Relaxed structures: Pd2CuIn

One point defect at a time was put into Pd2CuIn: Cu vacancy; Cu-on-Pd antisite; B interstitial. The perfect cell has 32 atoms. Its lattice was held, and the atoms relaxed.

Pd2CuIn (P4/mmm), relaxed in r2SCAN+SOC:
{"group": "P4/mmm", "cell": {"a": 4.061, "c": 3.695}, "sites": [["Cu", "1a", 0, 0, 0], ["In", "1c", 0.5, 0.5, 0], ["Pd", "2e", 0, 0.5, 0.5]]}

A neutral Cu vacancy in Pd2CuIn (P4/mmm), 32-atom cell, relaxed in r2SCAN:
{"group": "I4/mmm", "cell": {"a": 8.123, "c": 14.784}, "sites": [["Cu", "2b", 0, 0, 0.5], ["Cu", "4c", 0, 0.5, 0], ["Cu", "4d", 0, 0.5, 0.25], ["Cu", "4e", 0, 0, 0.2506], ["In", "8f", 0.25, 0.25, 0.25], ["In", "8h", 0.2432, 0.2432, 0], ["Pd", "16n", 0, 0.2492, 0.3768], ["Pd", "16n", 0, 0.2514, 0.1269]]}

A neutral Cu vacancy in Pd2CuIn (P4/mmm), 32-atom cell, relaxed in PBEsol:
{"group": "I4/mmm", "cell": {"a": 8.056, "c": 14.74}, "sites": [["Cu", "2b", 0, 0, 0.5], ["Cu", "4c", 0, 0.5, 0], ["Cu", "4d", 0, 0.5, 0.25], ["Cu", "4e", 0, 0, 0.2507], ["In", "8f", 0.25, 0.25, 0.25], ["In", "8h", 0.243, 0.243, 0], ["Pd", "16n", 0, 0.2492, 0.3769], ["Pd", "16n", 0, 0.2514, 0.127]]}

A neutral Cu vacancy in Pd2CuIn (P4/mmm), 32-atom cell, relaxed in r2SCAN+SOC:
{"group": "I4/mmm", "cell": {"a": 8.122, "c": 14.779}, "sites": [["Cu", "2b", 0, 0, 0.5], ["Cu", "4c", 0, 0.5, 0], ["Cu", "4d", 0, 0.5, 0.25], ["Cu", "4e", 0, 0, 0.2505], ["In", "8f", 0.25, 0.25, 0.25], ["In", "8h", 0.2433, 0.2433, 0], ["Pd", "16n", 0, 0.2492, 0.3767], ["Pd", "16n", 0, 0.2514, 0.1269]]}

A neutral Cu-on-Pd antisite in Pd2CuIn (P4/mmm), 32-atom cell, relaxed in r2SCAN:
{"group": "Immm", "cell": {"a": 8.123, "b": 8.123, "c": 14.784}, "sites": [["Cu", "2a", 0, 0, 0], ["Cu", "8m", 0.2462, 0, 0.1251], ["Cu", "8m", 0.2497, 0.5, 0.1242], ["In", "8l", 0, 0.2501, 0.1259], ["In", "8l", 0, 0.2504, 0.3758], ["Pd", "2b", 0, 0.5, 0.5], ["Pd", "2c", 0, 0, 0.5], ["Pd", "2d", 0, 0.5, 0], ["Pd", "4i", 0, 0, 0.2512], ["Pd", "4j", 0, 0.5, 0.2509], ["Pd", "8k", 0.25, 0.25, 0.25], ["Pd", "8n", 0.2448, 0.244, 0]]}

A neutral Cu-on-Pd antisite in Pd2CuIn (P4/mmm), 32-atom cell, relaxed in PBEsol:
{"group": "Immm", "cell": {"a": 8.056, "b": 8.056, "c": 14.74}, "sites": [["Cu", "2a", 0, 0, 0], ["Cu", "8m", 0.2466, 0, 0.1252], ["Cu", "8m", 0.2497, 0.5, 0.1242], ["In", "8l", 0, 0.2499, 0.1258], ["In", "8l", 0, 0.2504, 0.3758], ["Pd", "2b", 0, 0.5, 0.5], ["Pd", "2c", 0, 0, 0.5], ["Pd", "2d", 0, 0.5, 0], ["Pd", "4i", 0, 0, 0.2512], ["Pd", "4j", 0, 0.5, 0.2508], ["Pd", "8k", 0.25, 0.25, 0.25], ["Pd", "8n", 0.2451, 0.2444, 0]]}

A neutral Cu-on-Pd antisite in Pd2CuIn (P4/mmm), 32-atom cell, relaxed in r2SCAN+SOC:
{"group": "Immm", "cell": {"a": 8.122, "b": 8.122, "c": 14.779}, "sites": [["Cu", "2a", 0, 0, 0], ["Cu", "8m", 0.2462, 0, 0.1251], ["Cu", "8m", 0.2497, 0.5, 0.1242], ["In", "8l", 0, 0.2501, 0.1259], ["In", "8l", 0, 0.2504, 0.3758], ["Pd", "2b", 0, 0.5, 0.5], ["Pd", "2c", 0, 0, 0.5], ["Pd", "2d", 0, 0.5, 0], ["Pd", "4i", 0, 0, 0.2512], ["Pd", "4j", 0, 0.5, 0.2509], ["Pd", "8k", 0.25, 0.25, 0.25], ["Pd", "8n", 0.2448, 0.244, 0]]}

A neutral B interstitial in Pd2CuIn (P4/mmm), 32-atom cell, relaxed in r2SCAN:
{"group": "I4/mmm", "cell": {"a": 8.123, "c": 14.784}, "sites": [["B", "2b", 0, 0, 0.5], ["Cu", "4e", 0, 0, 0.126], ["Cu", "4e", 0, 0, 0.3638], ["Cu", "8g", 0, 0.5, 0.1258], ["In", "16m", 0.2467, 0.2467, 0.1262], ["Pd", "8i", 0, 0.2499, 0], ["Pd", "8j", 0, 0.2544, 0.5], ["Pd", "16n", 0, 0.2518, 0.2505]]}

A neutral B interstitial in Pd2CuIn (P4/mmm), 32-atom cell, relaxed in PBEsol:
{"group": "I4/mmm", "cell": {"a": 8.056, "c": 14.74}, "sites": [["B", "2b", 0, 0, 0.5], ["Cu", "4e", 0, 0, 0.1259], ["Cu", "4e", 0, 0, 0.364], ["Cu", "8g", 0, 0.5, 0.1259], ["In", "16m", 0.2471, 0.2471, 0.1262], ["Pd", "8i", 0, 0.2497, 0], ["Pd", "8j", 0, 0.2553, 0.5], ["Pd", "16n", 0, 0.2517, 0.2503]]}

A neutral B interstitial in Pd2CuIn (P4/mmm), 32-atom cell, relaxed in r2SCAN+SOC:
{"group": "I4/mmm", "cell": {"a": 8.122, "c": 14.779}, "sites": [["B", "2a", 0, 0, 0], ["Cu", "4e", 0, 0, 0.1363], ["Cu", "4e", 0, 0, 0.374], ["Cu", "8g", 0, 0.5, 0.1258], ["In", "16m", 0.2468, 0.2468, 0.3738], ["Pd", "8i", 0, 0.2544, 0], ["Pd", "8j", 0, 0.2499, 0.5], ["Pd", "16n", 0, 0.2518, 0.2495]]}
